Relaxed structures: Sc3InAl2N6

In Sc3InAl2N6, a fraction x of the In atoms was replaced by Ga. Every composition used one cell of 24 atoms with 2 of these sites, and the atoms and the lattice relaxed.

Sc3InAl2N6 (C2/m), relaxed in PBEsol (VASP):
{"group": "C2/m", "cell": {"a": 13.414, "b": 3.118, "c": 6.177, "beta": 102.19}, "sites": [["Al", "4i", 0.1704, 0, 0.3413], ["In", "2b", 0, 0.5, 0], ["N", "4i", 0.007, 0, 0.2636], ["N", "4i", 0.1713, 0.5, 0.1007], ["N", "4i", 0.1721, 0.5, 0.5752], ["Sc", "2d", 0, 0.5, 0.5], ["Sc", "4i", 0.1678, 0, 0.8317]]}

Sc3GaAl2N6 (C2/m), relaxed in PBEsol (VASP):
{"group": "C2/m", "cell": {"a": 13.205, "b": 3.058, "c": 6.047, "beta": 102.25}, "sites": [["Al", "4i", 0.1683, 0, 0.3364], ["Ga", "2b", 0, 0.5, 0], ["N", "4i", 0.0056, 0, 0.2467], ["N", "4i", 0.1659, 0.5, 0.0977], ["N", "4i", 0.171, 0.5, 0.5741], ["Sc", "2d", 0, 0.5, 0.5], ["Sc", "4i", 0.166, 0, 0.835]]}
